Relaxed structures: BSi2P

Hydrostatic pressure was applied to BSi2P. The atoms and the lattice relaxed at each pressure.

BSi2P (I-42d), relaxed in AM05 (VASP):
{"group": "I-42d", "cell": {"a": 4.954, "c": 9.84}, "sites": [["B", "4a", 0, 0, 0], ["P", "4b", 0, 0, 0.5], ["Si", "8d", 0.2005, 0.75, 0.125]]}

BSi2P (I-42d), relaxed in vdW-DF3-opt1 (Quantum ESPRESSO):
{"group": "I-42d", "cell": {"a": 4.972, "c": 9.867}, "sites": [["B", "4a", 0, 0, 0], ["P", "4b", 0, 0, 0.5], ["Si", "8d", 0.1999, 0.75, 0.125]]}

BSi2P (I-42d), relaxed in PBEsol+D3 (SIESTA):
{"group": "I-42d", "cell": {"a": 4.971, "c": 9.875}, "sites": [["B", "4a", 0, 0, 0], ["P", "4b", 0, 0, 0.5], ["Si", "8d", 0.2021, 0.75, 0.125]]}

BSi2P (I-42d), at 2 GPa, relaxed in HSE06 (our DFT code):
{"group": "I-42d", "cell": {"a": 4.933, "c": 9.797}, "sites": [["B", "4a", 0, 0, 0], ["P", "4b", 0, 0, 0.5], ["Si", "8d", 0.2007, 0.75, 0.125]]}

BSi2P (I-42d), at 2 GPa, relaxed in PBEsol (our DFT code):
{"group": "I-42d", "cell": {"a": 4.929, "c": 9.786}, "sites": [["B", "4a", 0, 0, 0], ["P", "4b", 0, 0, 0.5], ["Si", "8d", 0.1999, 0.75, 0.125]]}

BSi2P (I-42d), at 2 GPa, relaxed in r2SCAN (our DFT code):
{"group": "I-42d", "cell": {"a": 4.941, "c": 9.811}, "sites": [["B", "4a", 0, 0, 0], ["P", "4b", 0, 0, 0.5], ["Si", "8d", 0.2009, 0.75, 0.125]]}

BSi2P (I-42d), at 2 GPa, relaxed in vdW-DF3-opt1 (Quantum ESPRESSO):
{"group": "I-42d", "cell": {"a": 4.946, "c": 9.814}, "sites": [["B", "4a", 0, 0, 0], ["P", "4b", 0, 0, 0.5], ["Si", "8d", 0.1997, 0.75, 0.125]]}

BSi2P (I-42d), at 2 GPa, relaxed in PBEsol+D3 (SIESTA):
{"group": "I-42d", "cell": {"a": 4.945, "c": 9.822}, "sites": [["B", "4a", 0, 0, 0], ["P", "4b", 0, 0, 0.5], ["Si", "8d", 0.2019, 0.75, 0.125]]}

BSi2P (I-42d), at 4 GPa, relaxed in HSE06 (our DFT code):
{"group": "I-42d", "cell": {"a": 4.909, "c": 9.749}, "sites": [["B", "4a", 0, 0, 0], ["P", "4b", 0, 0, 0.5], ["Si", "8d", 0.2004, 0.75, 0.125]]}

BSi2P (I-42d), at 4 GPa, relaxed in vdW-DF3-opt1 (Quantum ESPRESSO):
{"group": "I-42d", "cell": {"a": 4.921, "c": 9.764}, "sites": [["B", "4a", 0, 0, 0], ["P", "4b", 0, 0, 0.5], ["Si", "8d", 0.1994, 0.75, 0.125]]}

BSi2P (I-42d), at 4 GPa, relaxed in PBEsol+D3 (SIESTA):
{"group": "I-42d", "cell": {"a": 4.92, "c": 9.772}, "sites": [["B", "4a", 0, 0, 0], ["P", "4b", 0, 0, 0.5], ["Si", "8d", 0.2017, 0.75, 0.125]]}

BSi2P (I-42d), at 6 GPa, relaxed in HSE06 (our DFT code):
{"group": "I-42d", "cell": {"a": 4.887, "c": 9.705}, "sites": [["B", "4a", 0, 0, 0], ["P", "4b", 0, 0, 0.5], ["Si", "8d", 0.2001, 0.75, 0.125]]}

BSi2P (I-42d), at 6 GPa, relaxed in PBEsol (our DFT code):
{"group": "I-42d", "cell": {"a": 4.882, "c": 9.692}, "sites": [["B", "4a", 0, 0, 0], ["P", "4b", 0, 0, 0.5], ["Si", "8d", 0.1994, 0.75, 0.125]]}

BSi2P (I-42d), at 6 GPa, relaxed in r2SCAN (our DFT code):
{"group": "I-42d", "cell": {"a": 4.895, "c": 9.718}, "sites": [["B", "4a", 0, 0, 0], ["P", "4b", 0, 0, 0.5], ["Si", "8d", 0.2004, 0.75, 0.125]]}

BSi2P (I-42d), at 6 GPa, relaxed in vdW-DF3-opt1 (Quantum ESPRESSO):
{"group": "I-42d", "cell": {"a": 4.898, "c": 9.717}, "sites": [["B", "4a", 0, 0, 0], ["P", "4b", 0, 0, 0.5], ["Si", "8d", 0.1992, 0.75, 0.125]]}

BSi2P (I-42d), at 6 GPa, relaxed in PBEsol+D3 (SIESTA):
{"group": "I-42d", "cell": {"a": 4.897, "c": 9.726}, "sites": [["B", "4a", 0, 0, 0], ["P", "4b", 0, 0, 0.5], ["Si", "8d", 0.2015, 0.75, 0.125]]}

BSi2P (I-42d), at 8 GPa, relaxed in HSE06 (our DFT code):
{"group": "I-42d", "cell": {"a": 4.866, "c": 9.663}, "sites": [["B", "4a", 0, 0, 0], ["P", "4b", 0, 0, 0.5], ["Si", "8d", 0.1999, 0.75, 0.125]]}

BSi2P (I-42d), at 8 GPa, relaxed in AM05 (VASP):
{"group": "I-42d", "cell": {"a": 4.859, "c": 9.649}, "sites": [["B", "4a", 0, 0, 0], ["P", "4b", 0, 0, 0.5], ["Si", "8d", 0.1994, 0.75, 0.125]]}

BSi2P (I-42d), at 8 GPa, relaxed in vdW-DF3-opt1 (Quantum ESPRESSO):
{"group": "I-42d", "cell": {"a": 4.876, "c": 9.673}, "sites": [["B", "4a", 0, 0, 0], ["P", "4b", 0, 0, 0.5], ["Si", "8d", 0.199, 0.75, 0.125]]}

BSi2P (I-42d), at 8 GPa, relaxed in PBEsol+D3 (SIESTA):
{"group": "I-42d", "cell": {"a": 4.876, "c": 9.683}, "sites": [["B", "4a", 0, 0, 0], ["P", "4b", 0, 0, 0.5], ["Si", "8d", 0.2013, 0.75, 0.125]]}
